Trigonal CdHfAs2 from first principles

This crystal was modelled from MgHfAs2 (R-3m) by replacing Mg by Cd.

Method
Structure relaxed by r2SCAN in our DFT code. Also run on that structure: LDA (GPAW). Relaxed separately: PBEsol (our DFT code) and the machine-learned potential SevenNet-l3i5.

Computing times, on virtual CPUs of a shared AMD EPYC server
Method | k-points | One run
r2SCAN (our DFT code) | 12×12×12 | 89 s on 1 CPU
r2SCAN (VASP) | 12×12×12 | not given
PBEsol (our DFT code) | 12×12×12 | 63 s on 1 CPU
LDA (GPAW) | 12×12×12 | not given
r2SCAN+SOC (our DFT code) | 12×12×12 | 3.5 min on 2 CPUs
HSE06 (our DFT code) | 10×10×10 | 49 s on 12 CPUs
SevenNet-l3i5 | n/a | under 1 s on 1 CPU
One run is the wall time to compute the 4-atom cell from scratch, at fixed geometry with those k-points, plus any analysis of its bands, orbitals and charges, which differs between methods.

A machine-learned potential finds that this structure, once disturbed, distorts and gains at least 10 meV per atom. The Fermi velocity is from interpolated bands, which at times puts it 10 to 20% too low. The density of states is a broadened average over interpolated bands, and can be 20% or more from the value at the Fermi level itself.

Properties
Property | r2SCAN | PBEsol | SevenNet-l3i5 | LDA
Formation energy (eV/atom) | −0.557 | −0.392 | −0.425 | n/a
Volume per atom (Å³) | 21.78 | 21.14 | 22.14 | n/a
Bulk modulus (GPa) | n/a | n/a | 68 | n/a
Density of states at E_F (states/eV per atom) | 0.19 | 0.29 | n/a | 0.29
Highest phonon at Γ (cm⁻¹) | 196 | 189 | 189 | n/a
Mean Fermi velocity (10⁵ m/s) | 5.2 | 5.6 | n/a | 5.4

It has no band gap in r2SCAN, and the states at the Fermi level are mainly Hf d and As p. It has none in HSE06 either.

Stability
At 0 K, r2SCAN finds no imaginary vibration at the zone centre, though SevenNet-l3i5 finds a vibration that is very soft or unstable.

Structure
The crystal is trigonal (R-3m). Its primitive cell in fractional coordinates:
a, b, c = 3.904, 3.904, 6.974 Å; α, β, γ = 90°, 106.25°, 60°
Cd 0 0 0
As 0.5107 0.2446 0.2661
As 0.4893 0.7554 0.7339
Hf 0 0.5 0.5